Relaxed structures from a DFT study of interstitial Ag in ZrO2 (P42/nmc)

They can include metastable forms and reference structures, such as a clean host or a free molecule. Learned potentials proposed many of the starting structures, and made any amorphous part.

A periodic cell (AgO96Zr48, charge +3), relaxed in r2SCAN:
145
Lattice="0 -7.2017 10.4544 7.2017 -10.8025 0 7.2017 10.8025 0" pbc="T T T"
O 4.534 -6.331 0.245
O 8.113 -6.245 0.234
O 4.458 -2.733 0.247
O 8.079 0.916 0.24
O 11.729 0.916 0.241
O 8.077 4.478 0.244
O 4.53 4.597 0.218
O 8.185 8.102 0.25
O 8.111 -2.669 0.288
O 11.704 -2.666 0.286
O 7.974 -9.93 0.479
O 4.709 0.88 0.53
Ag 2.736 0.769 0.89
Zr 7.952 -7.939 1.295
Zr 4.539 -4.553 1.312
Zr 8.137 -4.436 1.312
Zr 11.68 -4.423 1.32
Zr 8.159 -0.863 1.293
Zr 11.651 -0.862 1.299
Zr 8.126 2.704 1.315
Zr 11.672 2.699 1.319
Zr 4.654 2.898 1.267
Zr 8.079 6.263 1.301
Zr 4.699 -1.099 1.446
Zr 0.714 -1.08 1.455
O 2.715 2.359 2.135
O 2.703 -1.204 2.221
O 2.708 -4.483 2.296
O 9.9 2.693 2.345
O 6.272 -8.131 2.386
O 6.363 -4.639 2.354
O 9.909 -4.612 2.385
O 6.441 -1.002 2.439
O 13.375 -0.989 2.442
O 9.901 -0.927 2.383
O 6.327 2.675 2.381
O 6.254 6.18 2.355
O 8.105 4.496 2.846
O 8.175 -6.504 2.89
O 4.502 -6.311 2.851
O 0.804 -2.769 2.878
O 4.605 -2.776 2.877
O 8.147 -2.809 2.9
O 11.664 -2.795 2.9
O 8.109 0.897 2.864
O 11.693 0.897 2.864
O 4.438 4.312 2.879
O 8.103 -10.157 3.023
O 4.501 0.603 3.047
Zr 2.701 -6.293 3.9
Zr 6.301 -6.309 3.919
Zr 2.706 -2.725 3.856
Zr 9.898 0.922 3.928
Zr 6.31 4.492 3.914
Zr 6.291 -9.918 3.956
Zr 9.908 -6.203 4.02
Zr 6.375 -2.69 3.987
Zr 9.903 -2.653 3.955
Zr 13.439 -2.692 3.989
Zr 2.703 0.865 4.047
Zr 6.308 0.881 3.951
O 9.913 -8.089 4.906
O 2.695 -4.502 4.872
O 9.902 2.713 4.925
O 6.3 -11.691 5.018
O 6.345 -8.109 4.985
O 6.339 -4.515 4.978
O 13.474 -4.517 4.979
O 9.908 -4.439 5.023
O 2.699 -0.966 4.978
O 6.31 -0.892 5.02
O 9.906 -0.877 4.997
O 6.26 2.691 4.979
O 4.543 -6.295 5.444
O 8.064 4.501 5.437
O 4.514 -9.885 5.48
O 8.148 -6.271 5.501
O 11.668 -6.271 5.497
O 0.858 -2.694 5.458
O 4.54 -2.696 5.453
O 8.096 -2.669 5.505
O 11.717 -2.668 5.505
O 8.094 0.916 5.479
O 8.152 -9.9 5.567
O 4.458 0.9 5.574
Zr 8.106 -11.719 6.544
Zr 4.555 -8.094 6.499
Zr 8.107 -8.087 6.539
Zr 11.702 -8.086 6.537
Zr 0.817 -4.477 6.459
Zr 4.599 -4.471 6.467
Zr 4.509 -0.919 6.546
Zr 8.056 2.703 6.495
Zr 8.121 -4.472 6.554
Zr 11.694 -4.469 6.552
Zr 8.108 -0.87 6.556
Zr 11.709 -0.867 6.556
O 2.707 -4.522 7.37
O 2.702 -7.973 7.453
O 6.301 -11.688 7.609
O 9.908 -11.683 7.594
O 6.326 -8.084 7.601
O 9.905 -8.077 7.58
O 9.907 -4.5 7.618
O 6.346 -4.427 7.586
O 13.468 -4.428 7.588
O 6.313 -0.876 7.609
O 9.908 -0.796 7.605
O 6.286 2.72 7.603
O 0.806 -6.234 8.033
O 4.603 -6.244 8.044
O 8.114 -13.504 8.076
O 8.105 -9.89 8.142
O 4.495 -9.831 8.096
O 8.105 -6.279 8.107
O 11.705 -6.282 8.102
O 4.503 -2.696 8.068
O 11.679 -2.65 8.099
O 8.138 -2.645 8.095
O 4.508 0.917 8.145
O 8.121 0.974 8.094
Zr 2.701 -6.165 8.682
Zr 6.3 -13.469 9.118
Zr 6.299 -9.899 9.14
Zr 9.906 -9.875 9.141
Zr 9.903 -6.277 9.137
Zr 2.71 -2.618 9.113
Zr 6.32 -2.65 9.119
Zr 6.316 0.919 9.136
Zr 2.707 -9.953 9.158
Zr 6.357 -6.313 9.16
Zr 13.449 -6.31 9.152
Zr 9.909 -2.713 9.158
O 2.766 -7.877 9.984
O 2.767 -4.482 9.977
O 6.373 -15.297 10.199
O 6.294 -11.68 10.203
O 9.902 -11.66 10.212
O 6.287 -8.112 10.24
O 9.907 -8.065 10.212
O 13.527 -8.099 10.247
O 6.247 -4.48 10.19
O 9.902 -4.504 10.22
O 6.357 -0.854 10.202
O 9.906 -0.928 10.174

A periodic cell (AgO96Zr48, charge -1), relaxed in r2SCAN:
145
Lattice="0 -7.2017 10.4544 7.2017 -10.8025 0 7.2017 10.8025 0" pbc="T T T"
O 4.481 -6.275 0.23
O 8.056 -6.286 0.232
O 11.683 -2.729 0.223
O 0.872 0.896 0.236
O 8.076 8.114 0.235
O 8.056 -2.667 0.314
O 4.452 0.922 0.259
O 8.118 0.902 0.277
O 4.48 4.502 0.263
O 8.113 4.501 0.293
O 4.535 -2.668 0.368
O 11.675 0.903 0.352
Zr 8.156 -8.081 1.26
Zr 4.516 -4.48 1.309
Zr 8.112 -4.511 1.294
Zr 11.732 -4.514 1.293
Zr 11.688 -0.951 1.254
Zr 0.975 -0.892 1.298
Zr 4.499 -0.855 1.342
Zr 4.51 2.701 1.315
Zr 8.098 2.69 1.321
Zr 11.689 2.758 1.266
Zr 8.118 6.317 1.305
Zr 8.097 -0.867 1.356
O 6.317 -8.154 2.236
O 13.517 -0.81 2.219
O 9.926 -7.96 2.314
O 2.716 -4.529 2.345
O 6.316 -4.499 2.326
O 9.925 -4.451 2.315
O 9.912 -0.867 2.349
O 6.293 2.729 2.345
O 9.9 2.7 2.346
O 6.314 6.326 2.327
O 2.729 -0.964 2.389
O 6.288 -0.895 2.374
O 8.27 -9.877 2.784
O 4.534 -6.336 2.823
O 8.129 -6.236 2.836
O 0.939 -2.743 2.824
O 11.747 -2.647 2.799
O 4.523 -2.766 2.93
O 8.105 -2.691 2.909
O 4.48 0.932 2.857
O 8.059 0.913 2.887
O 8.099 4.522 2.888
O 4.526 4.584 2.886
O 11.681 0.922 3.158
Zr 6.422 -9.899 3.688
Zr 2.726 -6.321 3.847
Zr 9.951 -2.696 3.833
Zr 6.33 -6.312 3.871
Zr 9.921 -6.255 3.907
Zr 2.722 -2.774 3.921
Zr 13.545 -2.699 3.869
Zr 6.265 0.902 3.929
Zr 6.309 4.534 3.939
Zr 6.313 -2.741 3.962
Zr 2.73 0.87 4.014
Zr 9.83 0.896 4.033
O 6.85 -11.743 4.679
O 6.791 -8.067 4.727
O 10.007 -8.044 4.924
O 2.814 -4.606 4.942
O 9.97 -4.406 4.936
O 13.492 -4.446 4.945
O 6.212 2.725 4.933
O 6.297 -4.57 4.954
O 2.805 -0.983 4.963
O 9.71 -1.023 4.961
O 6.225 -0.912 4.956
O 9.739 2.812 4.971
O 4.601 -6.443 5.439
O 11.775 -2.584 5.397
O 8.278 -6.21 5.5
O 11.709 -6.236 5.522
O 1.071 -2.828 5.481
O 4.539 -2.776 5.535
O 4.495 0.891 5.5
O 7.921 0.908 5.468
O 7.969 4.516 5.516
O 8.483 -9.905 5.63
O 7.935 -2.721 5.561
O 10.628 0.888 5.955
Ag 6.104 -9.954 6.28
Zr 8.168 -11.838 6.492
Zr 11.674 -8.07 6.506
Zr 8.149 -7.989 6.491
Zr 4.48 -4.603 6.495
Zr 11.668 -4.409 6.483
Zr 4.492 -0.944 6.512
Zr 8.021 -0.88 6.505
Zr 8.034 2.701 6.519
Zr 4.292 -8.105 6.615
Zr 0.858 -4.544 6.577
Zr 8.073 -4.471 6.583
Zr 11.459 -0.942 6.612
O 6.29 -12.031 7.421
O 13.441 -4.451 7.547
O 6.259 2.691 7.545
O 9.921 -11.753 7.595
O 9.888 -8.122 7.586
O 6.313 -7.946 7.572
O 2.696 -4.585 7.552
O 6.253 -4.604 7.575
O 9.9 -4.489 7.561
O 6.267 -0.938 7.588
O 2.553 -8.052 7.703
O 9.72 -0.979 7.7
O 8.133 -13.571 8.098
O 4.433 -6.36 8.107
O 0.824 -6.255 8.112
O 8.123 -6.278 8.124
O 11.67 -6.322 8.131
O 4.486 -2.758 8.114
O 11.598 -2.681 8.086
O 4.461 0.879 8.086
O 8.041 0.897 8.077
O 8.014 -10 8.172
O 8.032 -2.824 8.162
O 4.464 -9.95 8.293
Zr 6.268 -13.478 9.073
Zr 9.857 -9.91 9.11
Zr 6.275 -6.293 9.102
Zr 2.696 -2.688 9.14
Zr 6.239 0.896 9.12
Zr 2.594 -9.898 9.178
Zr 2.634 -6.297 9.154
Zr 9.895 -6.303 9.168
Zr 13.452 -6.292 9.154
Zr 6.252 -2.714 9.163
Zr 9.831 -2.692 9.178
Zr 6.287 -9.834 9.291
O 6.242 -15.293 10.127
O 6.278 -11.689 10.149
O 13.433 -8.113 10.125
O 9.853 -11.7 10.181
O 2.686 -8.102 10.247
O 9.902 -8.122 10.184
O 6.28 -8.045 10.236
O 2.645 -4.489 10.175
O 6.29 -4.504 10.195
O 9.905 -4.504 10.195
O 6.294 -0.909 10.186
O 9.889 -0.874 10.234

A periodic cell (AgO96Zr48, atomic moments summing to 0.9 μB), relaxed in r2SCAN:
145
Lattice="0 -7.2017 10.4544 7.2017 -10.8025 0 7.2017 10.8025 0" pbc="T T T"
O 8.112 -6.288 0.227
O 4.51 -2.741 0.228
O 4.51 4.517 0.237
O 8.099 8.091 0.23
O 7.766 -9.934 0.329
O 4.45 -6.299 0.268
O 8.138 -2.726 0.296
O 11.652 -2.722 0.299
O 4.803 0.881 0.346
O 8.084 0.888 0.272
O 11.7 0.896 0.268
O 8.134 4.508 0.27
Zr 8.022 -8.02 1.322
Zr 4.502 -4.529 1.312
Zr 8.103 -4.518 1.324
Zr 11.7 -4.508 1.326
Zr 0.752 -1.009 1.323
Zr 4.626 -1.035 1.302
Zr 8.124 -0.915 1.302
Zr 11.662 -0.909 1.295
Ag 2.693 0.895 1.299
Zr 8.115 2.698 1.296
Zr 11.692 2.695 1.305
Zr 4.588 2.79 1.322
Zr 8.098 6.291 1.301
O 2.7 -1.174 2.236
O 9.912 -7.751 2.33
O 2.697 -4.457 2.322
O 6.294 -4.49 2.341
O 9.899 2.7 2.334
O 6.309 6.317 2.344
O 6.262 -8.108 2.395
O 9.9 -4.528 2.362
O 6.343 -0.918 2.381
O 9.895 -0.906 2.364
O 13.438 -0.921 2.388
O 6.334 2.705 2.387
O 4.488 -6.279 2.867
O 8.042 -6.255 2.895
O 0.842 -2.707 2.877
O 4.552 -2.714 2.872
O 8.111 -2.722 2.896
O 11.682 -2.728 2.901
O 8.101 0.894 2.878
O 11.687 0.898 2.876
O 8.112 4.523 2.868
O 4.565 4.556 2.898
O 8.106 -9.948 3.004
O 4.474 0.89 2.997
Zr 6.273 -9.901 3.94
Zr 2.701 -6.305 3.917
Zr 6.28 -6.303 3.937
Zr 9.909 -6.29 3.902
Zr 2.695 -2.703 3.867
Zr 6.319 -2.699 3.942
Zr 9.894 -2.712 3.94
Zr 13.472 -2.704 3.941
Zr 6.308 0.906 3.937
Zr 9.893 0.894 3.914
Zr 6.334 4.504 3.935
Zr 2.692 0.921 4.108
O 2.701 -4.506 4.911
O 9.897 2.694 4.923
O 6.306 -11.701 4.982
O 6.294 -8.107 4.992
O 9.887 -8.066 5.013
O 6.283 -4.499 4.97
O 9.886 -4.481 4.985
O 13.51 -4.502 4.975
O 2.7 -0.917 4.968
O 6.283 -0.891 4.977
O 9.898 -0.906 4.97
O 6.296 2.701 4.987
O 4.498 -9.912 5.483
O 4.497 -6.309 5.482
O 8.071 -6.294 5.507
O 11.695 -6.295 5.504
O 0.904 -2.7 5.477
O 4.499 -2.697 5.477
O 8.077 -2.696 5.506
O 11.71 -2.703 5.506
O 8.094 0.895 5.484
O 8.1 4.498 5.481
O 8.124 -9.896 5.576
O 4.468 0.913 5.571
Zr 8.096 -11.722 6.548
Zr 4.531 -8.114 6.511
Zr 0.872 -4.49 6.503
Zr 4.528 -4.492 6.501
Zr 8.104 -4.501 6.545
Zr 11.691 -4.505 6.548
Zr 4.499 -0.917 6.547
Zr 8.102 -0.899 6.535
Zr 11.696 -0.903 6.536
Zr 8.069 2.693 6.512
Zr 8.102 -8.075 6.575
Zr 11.693 -8.073 6.577
O 2.7 -8.07 7.489
O 2.698 -4.536 7.485
O 6.295 -11.708 7.582
O 9.897 -11.717 7.58
O 6.303 -8.101 7.598
O 9.897 -8.116 7.611
O 6.308 -4.49 7.58
O 9.898 -4.499 7.587
O 13.49 -4.512 7.58
O 6.302 -0.901 7.577
O 9.899 -0.89 7.567
O 6.291 2.698 7.595
O 8.095 -13.523 8.079
O 4.499 -9.894 8.082
O 8.102 -9.923 8.147
O 0.87 -6.309 8.084
O 4.536 -6.298 8.082
O 8.113 -6.305 8.116
O 11.68 -6.309 8.111
O 4.5 -2.709 8.083
O 8.105 -2.685 8.11
O 11.692 -2.693 8.11
O 4.494 0.879 8.146
O 8.1 0.915 8.083
Zr 2.707 -6.3 8.94
Zr 6.294 -13.502 9.129
Zr 2.699 -9.898 9.124
Zr 6.301 -9.94 9.131
Zr 2.695 -2.694 9.131
Zr 6.301 -2.693 9.129
Zr 6.298 0.874 9.13
Zr 9.9 -9.922 9.179
Zr 6.308 -6.313 9.197
Zr 9.899 -6.306 9.154
Zr 13.495 -6.306 9.19
Zr 9.896 -2.693 9.161
O 2.745 -8.055 10.063
O 2.71 -4.533 10.059
O 6.238 -15.256 10.197
O 6.299 -11.722 10.192
O 9.908 -11.728 10.191
O 6.349 -8.174 10.2
O 13.428 -8.173 10.201
O 9.899 -8.101 10.211
O 6.357 -4.456 10.193
O 9.884 -4.512 10.187
O 6.306 -0.904 10.191
O 9.888 -0.883 10.164

A periodic cell (AgO96Zr48, charge +2, atomic moments summing to 0.9 μB), relaxed in r2SCAN:
145
Lattice="0 -7.2017 10.4544 7.2017 -10.8025 0 7.2017 10.8025 0" pbc="T T T"
O 8.107 -6.278 0.249
O 4.49 -2.735 0.247
O 4.519 4.548 0.24
O 8.135 8.084 0.248
O 4.492 -6.312 0.266
O 8.133 -2.703 0.3
O 11.676 -2.699 0.299
O 8.087 0.9 0.27
O 11.72 0.899 0.27
O 8.119 4.492 0.265
O 7.87 -9.913 0.417
O 4.768 0.891 0.438
Ag 2.714 0.81 1.085
Zr 7.951 -7.974 1.317
Zr 4.519 -4.541 1.322
Zr 8.118 -4.473 1.327
Zr 11.693 -4.465 1.332
Zr 8.15 -0.894 1.309
Zr 11.656 -0.892 1.31
Zr 8.129 2.7 1.316
Zr 11.67 2.697 1.316
Zr 4.651 2.846 1.297
Zr 8.092 6.269 1.315
Zr 0.725 -1.058 1.395
Zr 4.681 -1.065 1.39
O 9.908 -8.201 2.24
O 2.7 -1.193 2.23
O 2.704 -4.473 2.323
O 6.262 -8.117 2.399
O 6.332 -4.576 2.366
O 9.905 -4.588 2.381
O 6.402 -0.965 2.425
O 13.407 -0.956 2.426
O 9.902 -0.922 2.388
O 6.336 2.685 2.395
O 9.9 2.694 2.354
O 6.277 6.231 2.364
O 8.118 -6.408 2.897
O 4.495 -6.302 2.873
O 8.136 -2.776 2.904
O 11.674 -2.771 2.904
O 0.821 -2.741 2.882
O 4.583 -2.742 2.883
O 8.108 0.895 2.884
O 11.695 0.896 2.884
O 4.489 4.4 2.892
O 8.107 4.502 2.87
O 8.124 -10.054 2.993
O 4.478 0.727 3.003
Zr 2.699 -6.301 3.926
Zr 6.285 -6.31 3.944
Zr 2.701 -2.711 3.87
Zr 9.9 0.904 3.934
Zr 6.32 4.491 3.941
Zr 6.292 -9.921 3.953
Zr 9.905 -6.253 3.967
Zr 6.351 -2.707 3.974
Zr 9.904 -2.69 3.96
Zr 13.457 -2.708 3.974
Zr 6.308 0.88 3.951
Zr 2.701 0.903 4.081
O 2.696 -4.503 4.905
O 9.904 2.697 4.942
O 6.308 -11.704 5.006
O 6.32 -8.116 4.993
O 9.907 -8.077 4.973
O 6.313 -4.514 4.989
O 9.904 -4.491 4.999
O 13.499 -4.515 4.989
O 2.705 -0.936 4.972
O 6.301 -0.903 5.006
O 9.906 -0.899 4.995
O 6.287 2.686 4.99
O 4.514 -9.907 5.492
O 4.52 -6.306 5.475
O 8.112 -6.292 5.513
O 11.697 -6.291 5.51
O 0.886 -2.698 5.474
O 4.518 -2.701 5.474
O 8.102 -2.696 5.514
O 11.71 -2.697 5.515
O 8.096 0.895 5.492
O 8.085 4.494 5.473
O 8.139 -9.899 5.569
O 4.471 0.904 5.571
Zr 4.542 -8.114 6.513
Zr 0.852 -4.484 6.489
Zr 4.562 -4.484 6.495
Zr 8.064 2.69 6.513
Zr 8.106 -11.721 6.553
Zr 8.102 -8.086 6.57
Zr 11.704 -8.085 6.569
Zr 8.112 -4.499 6.564
Zr 11.7 -4.499 6.565
Zr 4.504 -0.921 6.552
Zr 8.111 -0.894 6.556
Zr 11.701 -0.894 6.555
O 2.704 -4.549 7.445
O 2.703 -8.037 7.495
O 6.301 -11.703 7.601
O 9.906 -11.711 7.595
O 6.315 -8.107 7.611
O 9.904 -8.099 7.604
O 6.328 -4.468 7.597
O 9.905 -4.509 7.608
O 13.486 -4.475 7.597
O 6.309 -0.898 7.601
O 9.907 -0.853 7.601
O 6.291 2.695 7.611
O 8.108 -13.52 8.089
O 4.497 -9.869 8.103
O 8.108 -9.917 8.148
O 0.832 -6.287 8.074
O 4.575 -6.283 8.078
O 8.104 -6.3 8.127
O 11.706 -6.3 8.125
O 4.499 -2.714 8.087
O 8.124 -2.675 8.112
O 11.691 -2.678 8.113
O 4.5 0.888 8.15
O 8.115 0.935 8.103
Zr 2.703 -6.239 8.813
Zr 6.298 -13.482 9.129
Zr 6.303 -9.922 9.141
Zr 2.702 -2.671 9.132
Zr 6.314 -2.67 9.127
Zr 6.307 0.888 9.139
Zr 2.706 -9.916 9.159
Zr 9.905 -9.905 9.169
Zr 6.333 -6.314 9.199
Zr 9.905 -6.295 9.151
Zr 13.477 -6.311 9.195
Zr 9.906 -2.699 9.168
O 2.738 -4.527 10.034
O 2.731 -7.962 10.061
O 6.301 -15.27 10.21
O 6.304 -11.702 10.208
O 9.902 -11.706 10.209
O 6.326 -8.148 10.231
O 9.904 -8.086 10.22
O 13.486 -8.142 10.233
O 6.31 -4.462 10.204
O 9.905 -4.512 10.215
O 6.324 -0.887 10.207
O 9.904 -0.902 10.181

A periodic cell (AgO96Zr48, charge +4, atomic moments summing to 2.7 μB), relaxed in r2SCAN:
145
Lattice="0 -7.2017 10.4544 7.2017 -10.8025 0 7.2017 10.8025 0" pbc="T T T"
O 4.484 -6.33 0.237
O 4.547 -2.847 0.21
O 11.684 -2.678 0.243
O 8.057 0.899 0.239
O 11.684 0.899 0.232
O 8.079 4.497 0.245
O 4.556 4.644 0.212
O 8.246 -6.385 0.263
O 8.086 -2.701 0.27
O 0.841 0.896 0.286
O 8.254 8.189 0.253
O 4.918 0.898 0.896
Ag 2.833 0.895 0.968
Zr 4.494 -4.603 1.34
Zr 8.098 -4.508 1.287
Zr 11.688 -4.404 1.342
Zr 4.675 -1.178 1.322
Zr 8.116 -0.906 1.288
Zr 11.613 -0.889 1.291
Zr 8.116 2.71 1.285
Zr 11.616 2.687 1.293
Zr 4.671 2.973 1.325
Zr 8.096 6.305 1.277
Zr 7.883 -8.025 1.391
Zr 0.677 -0.98 1.388
O 9.908 -8.205 2.235
O 2.709 -0.814 2.231
O 2.691 -4.421 2.333
O 6.171 -8.072 2.41
O 6.303 -4.555 2.362
O 9.889 -4.581 2.364
O 6.376 -0.945 2.425
O 9.872 -0.945 2.37
O 13.37 -0.936 2.409
O 6.373 2.746 2.421
O 9.872 2.741 2.35
O 6.294 6.337 2.356
O 8.142 0.9 2.838
O 11.647 0.899 2.844
O 8.103 4.577 2.845
O 7.996 -9.914 2.903
O 8.084 -6.413 2.893
O 4.456 -6.258 2.877
O 8.102 -2.781 2.873
O 4.506 -2.669 2.86
O 11.652 -2.749 2.877
O 0.874 -2.603 2.876
O 4.497 4.457 2.868
O 4.492 0.892 3.296
Zr 2.666 -6.318 3.921
Zr 2.68 -2.769 3.937
Zr 6.329 -2.688 3.949
Zr 9.871 -2.68 3.928
Zr 9.903 0.9 3.944
Zr 6.335 4.493 3.935
Zr 6.202 -9.91 3.962
Zr 6.251 -6.286 3.952
Zr 9.884 -6.232 3.956
Zr 13.454 -2.707 3.95
Zr 6.442 0.884 3.96
Zr 2.537 0.894 4.053
O 9.846 -8.066 4.947
O 2.66 -4.514 4.936
O 9.877 2.691 4.934
O 6.293 -11.696 4.99
O 6.294 -8.107 4.994
O 6.275 -4.488 4.988
O 9.888 -4.477 4.989
O 13.486 -4.512 4.982
O 2.633 -0.943 4.956
O 6.279 -0.9 5.01
O 9.888 -0.901 4.991
O 6.286 2.686 5.003
O 8.069 4.487 5.439
O 4.492 -9.904 5.468
O 8.11 -9.904 5.523
O 4.509 -6.305 5.493
O 8.08 -6.267 5.491
O 11.671 -6.287 5.475
O 0.854 -2.716 5.473
O 4.472 -2.713 5.463
O 8.076 -2.688 5.48
O 11.708 -2.693 5.481
O 4.396 0.892 5.544
O 8.078 0.884 5.468
Zr 8.094 -11.731 6.543
Zr 4.564 -8.117 6.526
Zr 8.095 -8.071 6.535
Zr 11.67 -8.068 6.528
Zr 0.824 -4.499 6.485
Zr 4.569 -4.491 6.526
Zr 8.1 -4.482 6.541
Zr 11.674 -4.485 6.531
Zr 4.492 -0.947 6.539
Zr 11.696 -0.903 6.538
Zr 8.025 2.69 6.499
Zr 8.098 -0.913 6.562
O 2.682 -8.04 7.479
O 2.682 -4.564 7.476
O 9.896 -11.773 7.595
O 6.289 -11.718 7.593
O 6.33 -8.118 7.603
O 9.886 -8.086 7.586
O 6.336 -4.459 7.602
O 9.889 -4.499 7.596
O 13.455 -4.478 7.598
O 6.285 -0.897 7.596
O 9.902 -0.83 7.6
O 6.25 2.682 7.598
O 0.782 -6.308 8.001
O 8.107 -13.55 8.097
O 4.507 -9.867 8.078
O 8.111 -9.945 8.103
O 4.586 -6.294 8.099
O 8.092 -6.297 8.098
O 11.685 -6.3 8.086
O 4.501 -2.732 8.08
O 11.678 -2.674 8.089
O 8.119 -2.647 8.082
O 4.476 0.876 8.091
O 8.105 0.947 8.089
Zr 2.662 -6.3 8.718
Zr 6.288 -13.525 9.109
Zr 6.314 -9.964 9.125
Zr 2.711 -9.943 9.132
Zr 9.887 -9.905 9.137
Zr 9.891 -6.303 9.133
Zr 13.439 -6.303 9.145
Zr 2.703 -2.663 9.134
Zr 9.893 -2.707 9.146
Zr 6.315 -2.646 9.129
Zr 6.282 0.921 9.102
Zr 6.368 -6.309 9.18
O 3.076 -7.943 10.039
O 3.066 -4.659 10.046
O 6.314 -15.307 10.234
O 6.4 -11.777 10.193
O 9.868 -11.69 10.191
O 6.259 -8.145 10.207
O 9.876 -8.093 10.206
O 13.511 -8.104 10.233
O 6.255 -4.465 10.204
O 9.873 -4.514 10.201
O 9.87 -0.92 10.181
O 6.404 -0.823 10.19

A periodic cell (AgO40Zr20, charge +3), relaxed in r2SCAN:
61
Lattice="3.6008 7.2017 -5.2272 3.6008 7.2017 5.2272 7.2017 -3.6008 -5.2272" pbc="T T T"
O 10.034 2.677 -7.961
O 8.151 4.315 -7.46
Ag 8.303 6.289 -6.637
Zr 10.071 4.269 -6.399
Zr 6.196 4.428 -6.436
O 10.295 6.283 -5.731
O 6.297 6.317 -5.415
O 13.528 9.899 -5.365
O 9.944 2.567 -5.33
O 6.341 2.695 -5.345
O 8.138 0.854 -5.038
O 11.716 8.198 -4.953
O 4.524 4.478 -4.928
O 8.4 8.03 -4.852
O 8.28 4.516 -4.832
O 6.301 -0.842 -4.005
Zr 4.516 6.337 -3.968
Zr 11.665 6.302 -3.982
Zr 8.42 -0.901 -3.913
Zr 8.091 2.655 -3.933
Zr 8.215 9.841 -3.907
Zr 4.513 2.694 -3.788
Zr 11.794 9.968 -3.803
Zr 8.046 6.298 -3.675
O 2.63 2.654 -2.797
O 6.204 6.344 -2.785
O 9.937 6.351 -2.8
O 6.391 2.71 -2.737
O 9.802 2.683 -2.726
O 6.469 9.903 -2.743
O 9.903 9.907 -2.725
O 8.099 0.731 -2.402
O 11.747 8.168 -2.383
O 4.476 8.292 -2.421
O 4.54 1.037 -2.301
O 4.503 4.37 -2.316
O 8.071 4.617 -2.264
O 8.108 8.045 -2.289
O 8.092 11.782 -2.286
Zr 2.527 0.935 -1.366
Zr 9.969 8.205 -1.355
Zr 2.709 4.43 -1.298
Zr 9.852 4.398 -1.289
Zr 6.256 4.505 -1.265
Zr 6.29 8.187 -1.273
Zr 6.46 1.115 -1.169
Zr 6.275 11.686 -1.232
O 6.28 6.311 -0.259
O 9.829 6.335 -0.267
O 2.803 2.628 -0.153
O 6.209 9.936 -0.171
O 6.37 2.799 -0.093
O 0.907 0.936 0.173
O 7.997 8.187 0.245
O 4.544 4.465 0.317
O 8.133 4.517 0.3
O 4.522 8.002 0.271
Zr 7.814 6.37 1.104
Zr 4.399 6.227 1.402
O 6.255 6.34 2.398
O 4.409 8.057 2.826

A periodic cell (AgO40Zr20, charge -1), relaxed in r2SCAN:
61
Lattice="3.6008 7.2017 -5.2272 3.6008 7.2017 5.2272 7.2017 -3.6008 -5.2272" pbc="T T T"
O 9.864 2.694 -8.086
O 8.114 4.531 -7.612
Zr 6.346 4.474 -6.545
Zr 9.881 4.458 -6.537
O 6.298 6.286 -5.638
O 6.272 2.708 -5.468
O 9.939 2.69 -5.471
O 9.977 6.201 -5.469
O 13.415 9.867 -5.498
O 8.098 0.939 -4.996
O 4.465 4.495 -5.028
O 8.112 4.457 -4.998
O 11.673 8.076 -4.976
O 8.537 8.082 -4.865
Zr 11.706 9.903 -4
Zr 8.039 -0.81 -3.912
Zr 4.497 2.739 -3.917
Zr 8.1 2.699 -3.853
Zr 4.416 6.238 -3.942
Zr 8.17 6.206 -3.914
Zr 11.671 6.3 -3.934
Ag 6.309 8.102 -3.921
Zr 8.195 9.971 -3.942
O 2.671 2.623 -2.957
O 6.287 5.871 -2.982
O 6.322 10.313 -2.97
O 6.274 2.726 -2.876
O 9.931 2.663 -2.879
O 9.945 9.907 -2.858
O 6.298 -0.866 -2.825
O 9.912 6.264 -2.825
O 8.069 0.989 -2.355
O 4.405 4.433 -2.384
O 8.141 4.408 -2.36
O 11.695 8.071 -2.385
O 8.202 11.769 -2.387
O 4.531 0.929 -2.318
O 4.495 8.101 -2.217
O 8.11 8.092 -2.212
Zr 2.7 0.9 -1.466
Zr 6.274 4.493 -1.366
Zr 6.336 11.714 -1.365
Zr 6.312 0.869 -1.258
Zr 2.66 4.525 -1.319
Zr 9.893 4.535 -1.258
Zr 9.928 8.146 -1.31
Zr 6.303 8.106 -1.149
O 2.718 2.714 -0.403
O 6.396 2.738 -0.269
O 6.338 6.273 -0.303
O 6.27 9.935 -0.297
O 9.831 6.402 -0.242
O 4.542 4.509 0.2
O 8.133 4.529 0.25
O 4.582 8.072 0.337
O 8.021 8.134 0.342
O 0.477 0.922 0.352
Zr 4.507 6.267 1.309
Zr 8.137 6.305 1.296
O 6.332 6.375 2.267
O 4.471 8.067 2.905
